Relaxed structures: SnGeO2

In SnGeO2, every Sn atom was replaced by Cu or Zn. Each began in the structure of SnGeO2, and the atoms and the lattice relaxed within its symmetry.

CuGeO2 (Cmc21), held on the lattice of SnGeO2, spin-polarized, relaxed in rev-vdW-DF2 (VASP):
{"group": "Cmc2_1", "cell": {"a": 4.7, "b": 4.903, "c": 11.452}, "sites": [["Cu", "4a", 0, 0.455, 0.1999], ["Ge", "4a", 0, 0.008, 0.5288], ["O", "4a", 0, 0.0517, 0.1916], ["O", "4a", 0, 0.3931, 0.5381]]}
